Relaxed structures: HfS2

Biaxial strain was applied to HfS2 in the (0001) plane. Positive strain is tensile. The atoms and the rest of the lattice relaxed, so that the only stress is the imposed one.

HfS2 (P-3m1), relaxed in LDA (Quantum ESPRESSO):
{"group": "P-3m1", "cell": {"a": 3.569, "c": 5.671}, "sites": [["Hf", "1a", 0, 0, 0], ["S", "2d", "1/3", "2/3", 0.2549]]}

HfS2 (P-3m1), -0.75% biaxial strain in the (0001) plane, relaxed in r2SCAN+D3(BJ) (VASP):
{"group": "P-3m1", "cell": {"a": 3.593, "c": 5.883}, "sites": [["Hf", "1a", 0, 0, 0], ["S", "2d", "1/3", "2/3", 0.2457]]}

HfS2 (P-3m1), -0.75% biaxial strain in the (0001) plane, relaxed in rev-vdW-DF2 (VASP):
{"group": "P-3m1", "cell": {"a": 3.586, "c": 5.844}, "sites": [["Hf", "1a", 0, 0, 0], ["S", "2d", "1/3", "2/3", 0.2508]]}

HfS2 (P-3m1), -0.75% biaxial strain in the (0001) plane, relaxed in LDA (Quantum ESPRESSO):
{"group": "P-3m1", "cell": {"a": 3.542, "c": 5.686}, "sites": [["Hf", "1a", 0, 0, 0], ["S", "2d", "1/3", "2/3", 0.2564]]}

HfS2 (P-3m1), -0.75% biaxial strain in the (0001) plane, relaxed in r2SCAN+rVV10 (VASP):
{"group": "P-3m1", "cell": {"a": 3.597, "c": 5.891}, "sites": [["Hf", "1a", 0, 0, 0], ["S", "2d", "1/3", "2/3", 0.2457]]}

HfS2 (P-3m1), +0.75% biaxial strain in the (0001) plane, relaxed in r2SCAN+D3(BJ) (VASP):
{"group": "P-3m1", "cell": {"a": 3.647, "c": 5.845}, "sites": [["Hf", "1a", 0, 0, 0], ["S", "2d", "1/3", "2/3", 0.2431]]}

HfS2 (P-3m1), +0.75% biaxial strain in the (0001) plane, relaxed in rev-vdW-DF2 (VASP):
{"group": "P-3m1", "cell": {"a": 3.64, "c": 5.805}, "sites": [["Hf", "1a", 0, 0, 0], ["S", "2d", "1/3", "2/3", 0.2482]]}

HfS2 (P-3m1), +0.75% biaxial strain in the (0001) plane, relaxed in LDA (Quantum ESPRESSO):
{"group": "P-3m1", "cell": {"a": 3.596, "c": 5.655}, "sites": [["Hf", "1a", 0, 0, 0], ["S", "2d", "1/3", "2/3", 0.2533]]}

HfS2 (P-3m1), +0.75% biaxial strain in the (0001) plane, relaxed in r2SCAN+rVV10 (VASP):
{"group": "P-3m1", "cell": {"a": 3.651, "c": 5.851}, "sites": [["Hf", "1a", 0, 0, 0], ["S", "2d", "1/3", "2/3", 0.2432]]}

HfS2 (P-3m1), +1.5% biaxial strain in the (0001) plane, relaxed in r2SCAN+D3(BJ) (VASP):
{"group": "P-3m1", "cell": {"a": 3.674, "c": 5.825}, "sites": [["Hf", "1a", 0, 0, 0], ["S", "2d", "1/3", "2/3", 0.2418]]}

HfS2 (P-3m1), +1.5% biaxial strain in the (0001) plane, relaxed in rev-vdW-DF2 (VASP):
{"group": "P-3m1", "cell": {"a": 3.667, "c": 5.785}, "sites": [["Hf", "1a", 0, 0, 0], ["S", "2d", "1/3", "2/3", 0.2469]]}

HfS2 (P-3m1), +1.5% biaxial strain in the (0001) plane, relaxed in LDA (Quantum ESPRESSO):
{"group": "P-3m1", "cell": {"a": 3.623, "c": 5.639}, "sites": [["Hf", "1a", 0, 0, 0], ["S", "2d", "1/3", "2/3", 0.2518]]}

HfS2 (P-3m1), +1.5% biaxial strain in the (0001) plane, relaxed in r2SCAN+rVV10 (VASP):
{"group": "P-3m1", "cell": {"a": 3.678, "c": 5.83}, "sites": [["Hf", "1a", 0, 0, 0], ["S", "2d", "1/3", "2/3", 0.242]]}

HfS2 (P-3m1), +1.5% biaxial strain in the (0001) plane, other dimensions held, relaxed in r2SCAN+D3(BJ) (VASP):
{"group": "P-3m1", "cell": {"a": 3.674, "c": 5.864}, "sites": [["Hf", "1a", 0, 0, 0], ["S", "2d", "1/3", "2/3", 0.2404]]}

HfS2 (P-3m1), +1.5% biaxial strain in the (0001) plane, other dimensions held, relaxed in rev-vdW-DF2 (VASP):
{"group": "P-3m1", "cell": {"a": 3.667, "c": 5.825}, "sites": [["Hf", "1a", 0, 0, 0], ["S", "2d", "1/3", "2/3", 0.2454]]}

HfS2 (P-3m1), +1.5% biaxial strain in the (0001) plane, other dimensions held, relaxed in LDA (Quantum ESPRESSO):
{"group": "P-3m1", "cell": {"a": 3.623, "c": 5.671}, "sites": [["Hf", "1a", 0, 0, 0], ["S", "2d", "1/3", "2/3", 0.2505]]}

HfS2 (P-3m1), +1.5% biaxial strain in the (0001) plane, other dimensions held, relaxed in r2SCAN+rVV10 (VASP):
{"group": "P-3m1", "cell": {"a": 3.678, "c": 5.871}, "sites": [["Hf", "1a", 0, 0, 0], ["S", "2d", "1/3", "2/3", 0.2405]]}
